Relaxed structures: Mg3SSe2

In Mg3SSe2, one Mg atom in 15 (next to 1 S and 3 Se) was replaced by Al, Cu or In. All runs used one cell of 30 atoms, in which the atoms and the lattice relaxed.

Al substituting for Mg (next to 1 S and 3 Se) in Mg3SSe2 (Imm2), 1 in 15, relaxed in PBEsol (VASP):
30
Lattice="-6.1745 6.1724 -2.9014 -6.1752 -6.1778 -2.9114 -8.2352 0.0043 5.8171" pbc="T T T"
Se -10.282 -2.041 -4.366
Se -10.254 2.028 -4.344
Mg -14.418 -0.006 -2.789
Mg -10.297 -0.028 -2.805
Mg -6.14 -0.027 -2.789
S -16.49 -0.016 -1.489
S -12.352 0.006 -1.472
S -4.079 0.005 -1.463
Se -8.226 -4.026 -1.375
S -8.225 -0.132 -1.373
Se -8.267 4.139 -1.436
Mg -12.341 -1.995 -0.087
Mg -4.125 -1.992 -0.073
Mg -16.45 1.96 -0.067
Mg -4.118 2.009 -0.057
Mg -16.446 -1.989 -0.044
Al -8.232 -2 -0.041
Mg -12.403 1.972 -0.037
Mg -8.239 1.987 -0.034
Se -10.187 -2.031 1.382
Se -6.286 -2.033 1.39
Se -10.317 2.064 1.43
Se -14.369 -2.038 1.462
Se -14.44 2.029 1.495
Se -6.171 2.031 1.452
Mg -14.377 -4.163 2.875
Mg -14.428 4.188 2.881
Mg -10.272 0.041 2.987
Mg -6.222 0.021 3.021
S -8.261 0.018 4.378

Cu substituting for Mg (next to 1 S and 3 Se) in Mg3SSe2 (Imm2), 1 in 15, spin-polarized, relaxed in PBEsol (VASP):
30
Lattice="-6.1649 6.2292 -2.9384 -6.0141 -6.0816 -2.9447 -8.1183 0.1032 5.8803" pbc="T T T"
Se -10.122 -1.906 -4.423
Se -10.14 2.177 -4.436
Mg -10.128 0.132 -2.874
Mg -14.203 0.224 -2.882
Mg -6.123 0.022 -2.798
S -12.169 0.149 -1.501
S -16.254 0.206 -1.519
Se -8.012 -3.883 -1.392
S -8.162 0.011 -1.426
S -4.066 0.057 -1.441
Se -8.247 4.212 -1.438
Mg -4.128 -1.95 -0.051
Mg -16.181 -1.756 -0.06
Mg -12.05 -1.835 -0.089
Cu -8.074 -1.831 -0.08
Mg -16.216 2.202 -0.102
Mg -8.154 2.033 -0.048
Mg -12.232 2.094 -0.026
Mg -4.02 2.066 -0.023
Se -9.958 -1.865 1.43
Se -6.239 -2.022 1.452
Se -14.106 -1.856 1.453
Se -6.094 2.092 1.472
Se -14.257 2.172 1.527
Se -10.185 2.175 1.492
Mg -14.157 -3.985 2.884
Mg -14.307 4.332 2.909
Mg -6.14 0.044 3.011
Mg -10.163 0.132 3.038
S -8.143 0.095 4.429

In substituting for Mg (next to 1 S and 3 Se) in Mg3SSe2 (Imm2), 1 in 15, spin-polarized, relaxed in PBEsol (VASP):
30
Lattice="-6.2238 6.2519 -2.9383 -6.2229 -6.2456 -2.9267 -8.2994 -0.0049 5.8683" pbc="T T T"
Se -10.374 -2.059 -4.376
Se -10.411 2.082 -4.398
Mg -10.413 0.026 -2.862
Mg -6.216 0.03 -2.886
Mg -14.521 -0.039 -2.819
S -8.307 0.154 -1.581
Se -8.305 -4.333 -1.547
S -12.452 -0.009 -1.46
S -4.181 0 -1.487
Se -8.271 4.188 -1.475
S -16.579 0.008 -1.447
In -8.299 -2.024 -0.061
Mg -4.107 -2.003 -0.066
Mg -4.193 2.004 -0.076
Mg -16.619 -2.014 -0.046
Mg -12.489 -2.015 -0.037
Mg -16.608 1.987 0.006
Mg -12.408 1.983 -0.021
Mg -8.296 2.056 -0.046
Se -14.557 -2.063 1.477
Se -14.497 2.092 1.455
Se -10.348 2.051 1.502
Se -6.228 2.07 1.484
Se -10.49 -2.079 1.579
Se -6.094 -2.079 1.56
Mg -14.51 -4.25 2.84
Mg -14.501 4.243 2.879
Mg -6.188 0.02 3.046
Mg -10.38 0.016 3.075
S -8.273 -0.021 4.369
